Pd8AsP3 (Cm)

Pd8AsP3 was modelled from Pd2As (Cmc21) by replacing 75% of the As by P in an ordered pattern.

Method
VASP relaxed the cell in PBEsol, with PBE PAW potentials (P, As, Pd), a 450 eV cutoff, Gaussian smearing of 0.1 eV. A copy was also relaxed with the machine-learned potential PET-MAD-S 1.6.

Computing times, on virtual CPUs of a shared Intel Xeon server
Method | k-points | One run
PBEsol (VASP) | 9×5×9 | 4.5 min on 2 CPUs
revTPSS (VASP) | 9×5×9 | 5 min on 4 CPUs
PET-MAD-S 1.6 | n/a | under 1 s on 1 CPU
One run is the wall time to compute the 12-atom cell from scratch, at fixed geometry with those k-points, plus any analysis of its bands, orbitals and charges, which differs between methods.

The formation energy's elemental references include orthorhombic P. The density of states is a broadened average over interpolated bands, and can be 20% or more from the value at the Fermi level itself. The k-mesh alone can make changes of about 3% in the density of states, so its trend here is hardly resolved.

Structure
The crystal is monoclinic (Cm). Its primitive cell in fractional coordinates:
a, b, c = 3.452, 6.234, 8.32 Å; α, β, γ = 92.33°, 78.03°, 90°
P 0.1872 0.7589 0.6257
P 0.5612 0.2898 0.8777
P 0.4406 0.799 0.1188
As 0.7988 0.2817 0.4025
Pd 0.6807 0.0157 0.6386
Pd 0.3161 0.5637 0.3679
Pd 0.4241 0.1791 0.1519
Pd 0.579 0.663 0.8419
Pd 0.1637 0.3785 0.6727
Pd 0.8459 0.8958 0.3082
Pd 0.9565 0.526 0.0869
Pd 0.0463 0.0202 0.9073

Stability
At 0 K, PET-MAD-S 1.6 finds no imaginary vibration in a supercell of 24 atoms.

Properties
Formation energy (eV/atom): PBEsol gives −0.475, PET-MAD-S 1.6 gives −0.435
Volume per atom (Å³): PBEsol gives 14.58, PET-MAD-S 1.6 gives 14.92
Bulk modulus (GPa): PET-MAD-S 1.6 gives 136
Density of states within 0.4 eV of E_F (states/eV per atom): PBEsol gives 0.36

It has no band gap in PBEsol, and the states at the Fermi level are mainly Pd d.